Relaxed structures: MgHfSiO5

Hydrostatic pressure was applied to MgHfSiO5. The atoms and the lattice relaxed at each pressure.

MgHfSiO5 (Cc), relaxed in PBEsol (our DFT code):
{"group": "Cc", "cell": {"a": 7.014, "b": 8.291, "c": 7.362, "beta": 114.36}, "sites": [["Hf", "4a", 0.381, 0.0136, 0.6402], ["Mg", "4a", 0.4493, 0.3295, 0.456], ["O", "4a", 0.0624, 0.0571, 0.5467], ["O", "4a", 0.208, 0.4995, 0.7799], ["O", "4a", 0.2703, 0.2083, 0.9856], ["O", "4a", 0.3852, 0.1018, 0.3829], ["O", "4a", 0.4213, 0.2574, 0.7131], ["Si", "4a", 0.3622, 0.3455, 0.8823]]}

MgHfSiO5 (Cc), relaxed in r2SCAN+D3(BJ)-ATM (our DFT code):
{"group": "Cc", "cell": {"a": 6.989, "b": 8.27, "c": 7.337, "beta": 114.2}, "sites": [["Hf", "4a", 0.381, 0.0141, 0.6403], ["Mg", "4a", 0.45, 0.33, 0.4563], ["O", "4a", 0.0614, 0.0578, 0.5474], ["O", "4a", 0.2089, 0.4995, 0.7801], ["O", "4a", 0.2693, 0.2086, 0.984], ["O", "4a", 0.3845, 0.103, 0.3824], ["O", "4a", 0.4221, 0.2586, 0.7137], ["Si", "4a", 0.3623, 0.3458, 0.8825]]}

MgHfSiO5 (Cc), relaxed in vdW-DF-C09 (SIESTA):
{"group": "Cc", "cell": {"a": 6.922, "b": 8.378, "c": 7.307, "beta": 113.91}, "sites": [["Hf", "4a", 0.3805, 0.0147, 0.6404], ["Mg", "4a", 0.4425, 0.3318, 0.4475], ["O", "4a", 0.0603, 0.0594, 0.5577], ["O", "4a", 0.2094, 0.4949, 0.771], ["O", "4a", 0.2658, 0.205, 0.9852], ["O", "4a", 0.382, 0.1026, 0.3814], ["O", "4a", 0.4351, 0.254, 0.7191], ["Si", "4a", 0.364, 0.3421, 0.8843]]}

MgHfSiO5 (Cc), at 4 GPa, relaxed in r2SCAN (our DFT code):
{"group": "Cc", "cell": {"a": 6.889, "b": 8.243, "c": 7.254, "beta": 113.72}, "sites": [["Hf", "4a", 0.3809, 0.0161, 0.6404], ["Mg", "4a", 0.4496, 0.3319, 0.4537], ["O", "4a", 0.0602, 0.0606, 0.5538], ["O", "4a", 0.211, 0.4996, 0.279], ["O", "4a", 0.2651, 0.206, 0.9809], ["O", "4a", 0.3838, 0.105, 0.3809], ["O", "4a", 0.4269, 0.2599, 0.7144], ["Si", "4a", 0.3621, 0.3451, 0.8833]]}

MgHfSiO5 (Cc), at 4 GPa, relaxed in PBEsol (our DFT code):
{"group": "Cc", "cell": {"a": 6.875, "b": 8.256, "c": 7.246, "beta": 113.7}, "sites": [["Hf", "4a", 0.3807, 0.0165, 0.6403], ["Mg", "4a", 0.4485, 0.3323, 0.4522], ["O", "4a", 0.0606, 0.0609, 0.5558], ["O", "4a", 0.2109, 0.4995, 0.2782], ["O", "4a", 0.2645, 0.2046, 0.9814], ["O", "4a", 0.3842, 0.1048, 0.3809], ["O", "4a", 0.4283, 0.2592, 0.7143], ["Si", "4a", 0.362, 0.3444, 0.8835]]}

MgHfSiO5 (Cc), at 8 GPa, relaxed in r2SCAN (our DFT code):
{"group": "Cc", "cell": {"a": 6.776, "b": 8.216, "c": 7.153, "beta": 113.13}, "sites": [["Hf", "4a", 0.3805, 0.0185, 0.6409], ["Mg", "4a", 0.4482, 0.3342, 0.4503], ["O", "4a", 0.0582, 0.0632, 0.5608], ["O", "4a", 0.2129, 0.4995, 0.2773], ["O", "4a", 0.2617, 0.2026, 0.9779], ["O", "4a", 0.3828, 0.1077, 0.3794], ["O", "4a", 0.4332, 0.2613, 0.7155], ["Si", "4a", 0.3621, 0.3442, 0.8844]]}

MgHfSiO5 (Cc), at 8 GPa, relaxed in PBEsol (our DFT code):
{"group": "Cc", "cell": {"a": 6.749, "b": 8.234, "c": 7.134, "beta": 113.01}, "sites": [["Hf", "4a", 0.3801, 0.0192, 0.6411], ["Mg", "4a", 0.4465, 0.335, 0.4482], ["O", "4a", 0.0579, 0.0638, 0.5637], ["O", "4a", 0.2128, 0.5, 0.7757], ["O", "4a", 0.261, 0.2006, 0.978], ["O", "4a", 0.383, 0.1079, 0.3792], ["O", "4a", 0.4362, 0.2607, 0.7159], ["Si", "4a", 0.3621, 0.3432, 0.8847]]}

MgHfSiO5 (Cc), at 12 GPa, relaxed in r2SCAN (our DFT code):
{"group": "Cc", "cell": {"a": 6.667, "b": 8.2, "c": 7.049, "beta": 112.44}, "sites": [["Hf", "4a", 0.3797, 0.0212, 0.6423], ["Mg", "4a", 0.4464, 0.3366, 0.4464], ["O", "4a", 0.0553, 0.0655, 0.5673], ["O", "4a", 0.2141, 0.4997, 0.7752], ["O", "4a", 0.2598, 0.1986, 0.9751], ["O", "4a", 0.3818, 0.1106, 0.3782], ["O", "4a", 0.4403, 0.2627, 0.7168], ["Si", "4a", 0.3622, 0.3432, 0.8854]]}

MgHfSiO5 (Cc), at 12 GPa, relaxed in PBEsol (our DFT code):
{"group": "Cc", "cell": {"a": 6.618, "b": 8.232, "c": 7.003, "beta": 112.01}, "sites": [["Hf", "4a", 0.3787, 0.0233, 0.6438], ["Mg", "4a", 0.4441, 0.3381, 0.4425], ["O", "4a", 0.0533, 0.0664, 0.5713], ["O", "4a", 0.2137, 0.4981, 0.7728], ["O", "4a", 0.2597, 0.1948, 0.9743], ["O", "4a", 0.3822, 0.1117, 0.3783], ["O", "4a", 0.4459, 0.2627, 0.7175], ["Si", "4a", 0.362, 0.3419, 0.8859]]}

MgHfSiO5 (Cc), at 12 GPa, relaxed in r2SCAN+D3(BJ)-ATM (our DFT code):
{"group": "Cc", "cell": {"a": 6.639, "b": 8.197, "c": 7.02, "beta": 112.23}, "sites": [["Hf", "4a", 0.3794, 0.0221, 0.6429], ["Mg", "4a", 0.4461, 0.3373, 0.4452], ["O", "4a", 0.0544, 0.066, 0.5688], ["O", "4a", 0.2142, 0.4994, 0.7747], ["O", "4a", 0.2596, 0.1974, 0.9744], ["O", "4a", 0.3817, 0.1114, 0.378], ["O", "4a", 0.4421, 0.2633, 0.717], ["Si", "4a", 0.3621, 0.343, 0.8856]]}
